Relaxed structures: WTiRu2O8

A uniaxial stress strained WTiRu2O8 along [001]. Positive strain is tensile. Indices refer to the conventional cell of the ordered crystal (P2/m). The atoms and the rest of the lattice relaxed, so that the only stress is the imposed one.

WTiRu2O8 (P2/m), -1.5% uniaxial strain along [001], relaxed in r2SCAN (VASP):
{"group": "P2/m", "cell": {"a": 4.796, "b": 2.87, "c": 9.345, "beta": 90.37}, "sites": [["O", "2m", 0.2807, 0, 0.357], ["O", "2m", 0.3118, 0, 0.8599], ["O", "2n", 0.1821, 0.5, 0.1019], ["O", "2n", 0.207, 0.5, 0.6052], ["Ru", "2n", 0.4939, 0.5, 0.2418], ["Ti", "1a", 0, 0, 0], ["W", "1c", 0, 0, 0.5]]}

WTiRu2O8 (P2/m), -1.5% uniaxial strain along [001], relaxed in PBEsol (VASP):
{"group": "P2/m", "cell": {"a": 4.798, "b": 2.833, "c": 9.322, "beta": 90.52}, "sites": [["O", "2m", 0.282, 0, 0.3569], ["O", "2m", 0.3117, 0, 0.8603], ["O", "2n", 0.1844, 0.5, 0.1027], ["O", "2n", 0.2089, 0.5, 0.6072], ["Ru", "2n", 0.4941, 0.5, 0.2422], ["Ti", "1a", 0, 0, 0], ["W", "1c", 0, 0, 0.5]]}

WTiRu2O8 (P2/m), -0.75% uniaxial strain along [001], relaxed in r2SCAN (VASP):
{"group": "P2/m", "cell": {"a": 4.773, "b": 2.867, "c": 9.416, "beta": 90.38}, "sites": [["O", "2m", 0.2775, 0, 0.3558], ["O", "2m", 0.3089, 0, 0.8582], ["O", "2n", 0.1848, 0.5, 0.1005], ["O", "2n", 0.2107, 0.5, 0.6034], ["Ru", "2n", 0.4939, 0.5, 0.242], ["Ti", "1a", 0, 0, 0], ["W", "1c", 0, 0, 0.5]]}

WTiRu2O8 (P2/m), -0.75% uniaxial strain along [001], relaxed in PBEsol (VASP):
{"group": "P2/m", "cell": {"a": 4.774, "b": 2.83, "c": 9.393, "beta": 90.53}, "sites": [["O", "2m", 0.2792, 0, 0.3558], ["O", "2m", 0.3091, 0, 0.8587], ["O", "2n", 0.1868, 0.5, 0.1014], ["O", "2n", 0.2122, 0.5, 0.6056], ["Ru", "2n", 0.494, 0.5, 0.2424], ["Ti", "1a", 0, 0, 0], ["W", "1c", 0, 0, 0.5]]}

WTiRu2O8 (P2/m), +0.75% uniaxial strain along [001], relaxed in r2SCAN (VASP):
{"group": "P2/m", "cell": {"a": 4.724, "b": 2.86, "c": 9.559, "beta": 90.41}, "sites": [["O", "2m", 0.2716, 0, 0.3537], ["O", "2m", 0.3032, 0, 0.8551], ["O", "2n", 0.1902, 0.5, 0.0979], ["O", "2n", 0.2175, 0.5, 0.6002], ["Ru", "2n", 0.494, 0.5, 0.2424], ["Ti", "1a", 0, 0, 0], ["W", "1c", 0, 0, 0.5]]}

WTiRu2O8 (P2/m), +0.75% uniaxial strain along [001], relaxed in PBEsol (VASP):
{"group": "P2/m", "cell": {"a": 4.723, "b": 2.825, "c": 9.535, "beta": 90.55}, "sites": [["O", "2m", 0.2734, 0, 0.3537], ["O", "2m", 0.3032, 0, 0.8554], ["O", "2n", 0.1922, 0.5, 0.0988], ["O", "2n", 0.2188, 0.5, 0.6024], ["Ru", "2n", 0.494, 0.5, 0.2428], ["Ti", "1a", 0, 0, 0], ["W", "1c", 0, 0, 0.5]]}

WTiRu2O8 (P2/m), +1.5% uniaxial strain along [001], relaxed in r2SCAN (VASP):
{"group": "P2/m", "cell": {"a": 4.699, "b": 2.857, "c": 9.63, "beta": 90.43}, "sites": [["O", "2m", 0.269, 0, 0.353], ["O", "2m", 0.3006, 0, 0.8537], ["O", "2n", 0.1927, 0.5, 0.0968], ["O", "2n", 0.2206, 0.5, 0.5988], ["Ru", "2n", 0.494, 0.5, 0.2427], ["Ti", "1a", 0, 0, 0], ["W", "1c", 0, 0, 0.5]]}

WTiRu2O8 (P2/m), +1.5% uniaxial strain along [001], relaxed in PBEsol (VASP):
{"group": "P2/m", "cell": {"a": 4.698, "b": 2.823, "c": 9.606, "beta": 90.57}, "sites": [["O", "2m", 0.2714, 0, 0.3531], ["O", "2m", 0.301, 0, 0.8542], ["O", "2n", 0.1943, 0.5, 0.0978], ["O", "2n", 0.2213, 0.5, 0.6013], ["Ru", "2n", 0.4941, 0.5, 0.243], ["Ti", "1a", 0, 0, 0], ["W", "1c", 0, 0, 0.5]]}

WTiRu2O8 (P2/m), +1.5% uniaxial strain along [001], other dimensions held, relaxed in r2SCAN (VASP):
{"group": "P2/m", "cell": {"a": 4.749, "b": 2.863, "c": 9.63, "beta": 90.41}, "sites": [["O", "2m", 0.2707, 0, 0.3542], ["O", "2m", 0.3035, 0, 0.8545], ["O", "2n", 0.1902, 0.5, 0.0976], ["O", "2n", 0.2171, 0.5, 0.5999], ["Ru", "2n", 0.4936, 0.5, 0.2427], ["Ti", "1a", 0, 0, 0], ["W", "1c", 0, 0, 0.5]]}

WTiRu2O8 (P2/m), +1.5% uniaxial strain along [001], other dimensions held, relaxed in PBEsol (VASP):
{"group": "P2/m", "cell": {"a": 4.75, "b": 2.828, "c": 9.606, "beta": 90.55}, "sites": [["O", "2m", 0.2732, 0, 0.3545], ["O", "2m", 0.3045, 0, 0.8552], ["O", "2n", 0.1916, 0.5, 0.0989], ["O", "2n", 0.218, 0.5, 0.6024], ["Ru", "2n", 0.4937, 0.5, 0.2431], ["Ti", "1a", 0, 0, 0], ["W", "1c", 0, 0, 0.5]]}
